Relaxed structures: SnSi6C7

One point defect at a time was put into SnSi6C7: Si vacancy (site 2 of 2); C interstitial. The perfect cell has 28 atoms. Its lattice was held, and the atoms relaxed.

SnSi6C7 (R3), relaxed in PBEsol:
{"group": "R3", "cell": {"a": 8.318, "c": 7.707}, "sites": [["C", "3a", 0, 0, 0.7403], ["C", "9b", 0.0561, 0.2633, 0.3688], ["C", "9b", 0.1393, 0.7112, 0.7175], ["Si", "9b", 0.0442, 0.238, 0.1258], ["Si", "9b", 0.1424, 0.7116, 0.4698], ["Sn", "3a", 0, 0, 0.4639]]}

SnSi6C7 (R3), relaxed in HSE06:
{"group": "R3", "cell": {"a": 8.305, "c": 7.695}, "sites": [["C", "3a", 0, 0, 0.7398], ["C", "9b", 0.0558, 0.2629, 0.3691], ["C", "9b", 0.1394, 0.7112, 0.7174], ["Si", "9b", 0.0442, 0.2382, 0.126], ["Si", "9b", 0.1426, 0.7117, 0.4697], ["Sn", "3a", 0, 0, 0.4639]]}

A neutral Si vacancy (site 2 of 2) in SnSi6C7 (R3), 28-atom cell, spin-polarized, relaxed in r2SCAN:
27
Lattice="4.161 -2.4024 5.1408 -4.161 -2.4024 5.1408 0 -4.8047 -5.1408" pbc="T T T"
Sn 0.031 -4.847 -1.568
C -2.986 -5.781 0.378
C 0.625 -1.725 0.395
C 2.39 -6.901 0.622
C -0.006 -4.816 0.553
Si -2.361 -7.507 0.913
Si 0.601 -6.506 1.05
Si 3.55 -5.485 0.983
Si 1.172 -3.436 1.03
Si -1.168 -1.417 0.977
Si -1.777 -4.473 1.053
C -2.227 -7.402 2.726
C 3.536 -5.319 2.866
C 1.029 -3.585 2.874
C -1.328 -1.507 2.855
C 0.625 -6.523 2.966
C -1.815 -4.474 2.963
Si -1.151 -6.181 3.548
Si -0.64 -3.097 3.543
Si 1.168 -8.196 3.636
Si 1.808 -5.135 3.551
Si -3.573 -4.118 3.641
C -1.325 -6.305 5.412
C 1.946 -5.204 5.422
C -0.623 -2.909 5.4
Sn -0.03 -4.795 6.162
C 0.143 -4.808 8.251

A neutral Si vacancy (site 2 of 2) in SnSi6C7 (R3), 28-atom cell, spin-polarized, relaxed in PBEsol:
27
Lattice="4.1588 -2.4011 5.1382 -4.1588 -2.4011 5.1382 0 -4.8022 -5.1382" pbc="T T T"
Sn 0.039 -4.847 -1.57
C -2.982 -5.778 0.385
C 0.623 -1.725 0.397
C 2.395 -6.899 0.593
C -0.005 -4.813 0.551
Si -2.359 -7.508 0.921
Si 0.611 -6.504 1.039
Si 3.546 -5.488 0.975
Si 1.174 -3.429 1.037
Si -1.17 -1.41 0.969
Si -1.777 -4.472 1.056
C -2.211 -7.436 2.736
C 3.534 -5.319 2.862
C 1.039 -3.569 2.877
C -1.336 -1.508 2.851
C 0.626 -6.515 2.96
C -1.819 -4.47 2.963
Si -1.155 -6.186 3.544
Si 1.803 -5.124 3.545
Si -0.633 -3.096 3.541
Si 1.162 -8.184 3.64
Si -3.581 -4.11 3.644
C -1.323 -6.299 5.411
C 1.944 -5.205 5.419
C -0.621 -2.907 5.397
Sn -0.031 -4.79 6.166
C 0.125 -4.793 8.256

A neutral C interstitial in SnSi6C7 (R3), 28-atom cell, spin-polarized, relaxed in r2SCAN:
29
Lattice="4.161 -2.4024 5.1408 -4.161 -2.4024 5.1408 0 -4.8047 -5.1408" pbc="T T T"
Sn -0.029 -4.8 -1.571
C 1.824 -6.737 0.034
C -2.89 -5.753 0.362
C 0.702 -1.807 0.409
C -0.063 -4.744 0.546
C 2.973 -7.015 0.76
Si -2.405 -7.517 0.932
Si 0.371 -6.453 1.033
Si 1.212 -3.506 1.019
Si -1.777 -4.425 1.054
Si -1.022 -1.562 1.08
C -2.248 -7.552 2.767
C 0.619 -6.514 2.927
C 3.562 -5.261 2.913
C 1.148 -3.451 2.895
C -1.324 -1.56 2.914
C -1.816 -4.488 2.97
Si 2.279 -2.047 3.434
Si -1.182 -6.215 3.538
Si 1.806 -5.105 3.53
Si 1.161 -8.221 3.611
Si -0.634 -3.137 3.569
Si -3.554 -4.08 3.674
C -1.276 -6.364 5.417
C 1.948 -5.16 5.421
C -0.716 -2.957 5.42
Si -0.421 -7.819 6.212
Sn 0.001 -4.79 6.169
C -0.046 -4.782 8.321

A neutral C interstitial in SnSi6C7 (R3), 28-atom cell, spin-polarized, relaxed in PBEsol:
29
Lattice="4.1588 -2.4011 5.1382 -4.1588 -2.4011 5.1382 0 -4.8022 -5.1382" pbc="T T T"
Sn -0.031 -4.799 -1.571
C 1.824 -6.719 0.054
C -2.883 -5.752 0.359
C 0.71 -1.811 0.409
C -0.063 -4.736 0.545
C 2.986 -7.023 0.728
Si -2.408 -7.512 0.928
Si 0.359 -6.446 1.049
Si 1.219 -3.505 1.023
Si -1.78 -4.421 1.058
Si -1.017 -1.578 1.073
C -2.247 -7.546 2.767
C 0.615 -6.508 2.932
C 3.555 -5.262 2.907
C 1.146 -3.448 2.901
C -1.329 -1.555 2.907
C -1.817 -4.485 2.969
Si 2.278 -2.045 3.435
Si -1.183 -6.207 3.537
Si 1.8 -5.105 3.529
Si 1.158 -8.214 3.609
Si -0.632 -3.135 3.565
Si -3.551 -4.079 3.671
C -1.274 -6.361 5.413
C 1.942 -5.161 5.415
C -0.714 -2.954 5.416
Si -0.415 -7.812 6.202
Sn 0 -4.786 6.169
C -0.048 -4.78 8.32

A neutral C interstitial in SnSi6C7 (R3), 28-atom cell, spin-polarized, relaxed in HSE06:
29
Lattice="4.1524 -2.3974 5.1299 -4.1524 -2.3974 5.1299 0 -4.7948 -5.1299" pbc="T T T"
Sn -0.03 -4.791 -1.568
C 1.821 -6.724 0.036
C -2.883 -5.74 0.36
C 0.702 -1.804 0.408
C -0.063 -4.733 0.541
C 2.968 -7.001 0.756
Si -2.403 -7.5 0.929
Si 0.368 -6.44 1.033
Si 1.211 -3.499 1.016
Si -1.773 -4.415 1.053
Si -1.019 -1.562 1.077
C -2.246 -7.535 2.761
C 0.617 -6.5 2.922
C 3.555 -5.253 2.909
C 1.145 -3.444 2.888
C -1.32 -1.555 2.909
C -1.812 -4.479 2.964
Si 2.275 -2.043 3.425
Si -1.18 -6.201 3.53
Si 1.802 -5.095 3.523
Si 1.158 -8.203 3.604
Si -0.631 -3.13 3.562
Si -3.546 -4.072 3.666
C -1.271 -6.348 5.407
C 1.939 -5.15 5.411
C -0.715 -2.954 5.411
Si -0.419 -7.802 6.198
Sn 0 -4.779 6.157
C -0.046 -4.772 8.3
